Computed properties of Zr2SnSe5Te (Cm)

This crystal was modelled from Hf2SnSe5Te (Cm; itself made from HfSe2 by substitution) by replacing Hf by Zr.

How was it computed?
We optimised the atoms and lattice with plane-wave r2SCAN+D3(BJ) in our DFT code, keeping the symmetry. We then ran the hybrid HSE06+D3(BJ) (VASP) on the result. For comparison we relaxed it with rVV10 (our DFT code) and r2SCAN+rVV10+SOC (our DFT code).

Computing times, on virtual CPUs of a shared AMD EPYC server
Method | k-points | One run
r2SCAN+D3(BJ) (our DFT code) | 9×9×4 | 2.3 min on 2 CPUs
rVV10 (our DFT code) | 9×9×4 | 2.4 min on 1 CPU
v2-sregTM (VASP) | 9×9×4 | not given
r2SCAN+rVV10+SOC (our DFT code) | 9×9×4 | 1.7 min on 8 CPUs
HSE06+D3(BJ) (VASP) | 5×5×2 | not given
One run is the wall time to compute the 9-atom cell from scratch, at fixed geometry with those k-points, plus any analysis of its bands, orbitals and charges, which differs between methods.

The density of states is a broadened average over interpolated bands, and can be 20% or more from the value at the Fermi level itself.

Where are the atoms?
The crystal is monoclinic (Cm). Its primitive cell in extended XYZ format, in Å:
9
Lattice="0 -3.8439 0 -7.2318 1.922 -0.158 2.5733 0 -8.7855" pbc="T T T"
Se -2.184 -1.922 -7.558
Se -6.304 0 -1.889
Se -4.069 -1.922 -4.294
Se -0.732 0 -4.731
Se 1.746 -1.922 -7.178
Sn -1.56 -1.922 -3.03
Te -2.525 0 -1.15
Zr -6.989 -1.922 -0.165
Zr -3.249 0 -5.938

What is known of its stability?
At 0 K, r2SCAN+D3(BJ) finds no imaginary vibration at the zone centre.

What does the calculation predict?
Property | Method and value
Band gap (eV) | r2SCAN+D3(BJ) gives 0.21, HSE06+D3(BJ) gives 0.45, rVV10 gives 0.00, r2SCAN+rVV10+SOC gives 0.09
Formation energy (eV/atom) | r2SCAN+D3(BJ) gives −1.097, rVV10 gives −0.890, r2SCAN+rVV10+SOC gives −1.094
Volume per atom (Å³) | r2SCAN+D3(BJ) gives 27.31, rVV10 gives 27.90, r2SCAN+rVV10+SOC gives 27.38
Bulk modulus (GPa) | rVV10 gives 30
Density of states within 0.4 eV of E_F (states/eV per atom) | rVV10 gives 0.30
Shear modulus (GPa) | rVV10 gives 13